Relaxed structures: TaNi3

In TaNi3, one Ta atom in 8 was replaced by Ti, Nb or Hf. All runs used one cell of 32 atoms, in which the atoms and the lattice relaxed.

TaNi3 (Pmmn), relaxed in PBE:
{"group": "Pmmn", "origin": 2, "cell": {"a": 4.251, "b": 5.114, "c": 4.554}, "sites": [["Ni", "2b", 0.25, 0.75, 0.3199], ["Ni", "4e", 0.25, 0.0005, 0.8411], ["Ta", "2a", 0.25, 0.25, 0.3491]]}

Ti substituting for Ta in TaNi3 (Pmmn), 1 in 8, relaxed in PBE:
{"group": "Imm2", "cell": {"a": 8.465, "b": 10.228, "c": 9.101}, "sites": [["Ni", "4c", 0.2484, 0, 0.66], ["Ni", "4c", 0.2498, 0, 0.1589], ["Ni", "4d", 0, 0.1239, 0.5807], ["Ni", "4d", 0, 0.124, 0.0788], ["Ni", "4d", 0, 0.2491, 0.8401], ["Ni", "4d", 0, 0.25, 0.3419], ["Ni", "4d", 0, 0.3754, 0.5797], ["Ni", "4d", 0, 0.3755, 0.0796], ["Ni", "8e", 0.2492, 0.125, 0.9198], ["Ni", "8e", 0.25, 0.1254, 0.4206], ["Ta", "2a", 0, 0, 0.3255], ["Ta", "2b", 0, 0.5, 0.3254], ["Ta", "2b", 0, 0.5, 0.8257], ["Ta", "8e", 0.2499, 0.2501, 0.1742], ["Ti", "2a", 0, 0, 0.8255]]}

Nb substituting for Ta in TaNi3 (Pmmn), 1 in 8, relaxed in PBE:
{"group": "Imm2", "cell": {"a": 8.502, "b": 10.229, "c": 9.108}, "sites": [["Nb", "2a", 0, 0, 0.8255], ["Ni", "4c", 0.2497, 0.5, 0.1598], ["Ni", "4c", 0.25, 0, 0.1598], ["Ni", "4d", 0, 0.1247, 0.5794], ["Ni", "4d", 0, 0.1249, 0.0797], ["Ni", "4d", 0, 0.2499, 0.8403], ["Ni", "4d", 0, 0.25, 0.34], ["Ni", "4d", 0, 0.3752, 0.0794], ["Ni", "4d", 0, 0.3752, 0.5794], ["Ni", "8e", 0.2498, 0.3746, 0.4206], ["Ni", "8e", 0.25, 0.3748, 0.9205], ["Ta", "2a", 0, 0, 0.3255], ["Ta", "2b", 0, 0.5, 0.3255], ["Ta", "2b", 0, 0.5, 0.8254], ["Ta", "8e", 0.25, 0.25, 0.1745]]}

Hf substituting for Ta in TaNi3 (Pmmn), 1 in 8, relaxed in PBE:
{"group": "Imm2", "cell": {"a": 8.495, "b": 10.264, "c": 9.145}, "sites": [["Hf", "2a", 0, 0, 0.8262], ["Ni", "4c", 0.2473, 0.5, 0.1555], ["Ni", "4c", 0.2492, 0, 0.159], ["Ni", "4d", 0, 0.1257, 0.5764], ["Ni", "4d", 0, 0.1266, 0.0823], ["Ni", "4d", 0, 0.2503, 0.3405], ["Ni", "4d", 0, 0.2528, 0.8409], ["Ni", "4d", 0, 0.3756, 0.0796], ["Ni", "4d", 0, 0.3758, 0.5808], ["Ni", "8e", 0.2465, 0.3727, 0.4222], ["Ni", "8e", 0.2497, 0.1252, 0.4197], ["Ta", "2a", 0, 0, 0.3251], ["Ta", "2b", 0, 0.5, 0.3258], ["Ta", "2b", 0, 0.5, 0.8257], ["Ta", "8e", 0.2493, 0.2492, 0.6749]]}
